Crystal record: Zr5In3 (Fmmm)

The starting structure is a calculated one from the Alexandria database (agm005535098).

Our DFT code relaxed the cell in r2SCAN, with our DFT code's soft PAW datasets, plane waves to 500 eV, Gaussian smearing of 0.1 eV. That geometry also served for the hybrid HSE06 (our DFT code). A copy was also relaxed with PBEsol (our DFT code) and the machine-learned potential PET-OMAD-S.

Computing times, on virtual CPUs of a shared AMD EPYC server
Method | k-points | One run
r2SCAN (our DFT code) | 8×8×8 | 1.7 min on 1 CPU
r2SCAN (VASP) | 8×8×8 | not given
PBEsol (our DFT code) | 8×8×8 | 85 s on 1 CPU
r2SCAN+rVV10 (our DFT code) | 8×8×8 | 1.7 min on 2 CPUs
HSE06 (our DFT code) | 8×8×8 | 93 s on 12 CPUs
HSE12 (our DFT code) | 8×8×8 | 60 s on 12 CPUs
PET-OMAD-S | n/a | under 1 s on 1 CPU
One run is the wall time to compute the 8-atom cell from scratch, at fixed geometry with those k-points, plus any analysis of its bands, orbitals and charges, which differs between methods.

HSE06 tends to make a metal's bands too wide and its moments too large, so a GGA is often nearer to measurement. The density of states is a broadened average over interpolated bands, and can be 20% or more from the value at the Fermi level itself.

{"space_group": "Fmmm (No. 69)", "abc_angstrom": [6.554, 8.303, 13.126], "angles": [90, 90, 90], "sites": [["Zr", "4a", 0, 0, 0], ["Zr", "16j", 0.25, 0.25, 0.1243], ["In", "4b", 0, 0, 0.5], ["In", "8i", 0, 0, 0.2444]]}

At 0 K, PBEsol finds no imaginary vibration at the zone centre.

Property | Method and value
Formation energy (eV/atom) | r2SCAN gives −0.315, PBEsol gives −0.291, PET-OMAD-S gives −0.298
Volume per atom (Å³) | r2SCAN gives 22.32, PBEsol gives 21.55, PET-OMAD-S gives 21.55
Bulk modulus (GPa) | PBEsol gives 102, PET-OMAD-S gives 90
Density of states at E_F (states/eV per atom) | r2SCAN gives 0.97, HSE06 gives 0.77, PBEsol gives 1.04
Shear modulus (GPa) | PBEsol gives 29, PET-OMAD-S gives 34
Debye temperature from elasticity (K) | PBEsol gives 235, PET-OMAD-S gives 252
Highest phonon at Γ (cm⁻¹) | PBEsol gives 188, PET-OMAD-S gives 190

It has no band gap in r2SCAN, and the states at the Fermi level are mainly Zr d. It has none in HSE06 or HSE12 either.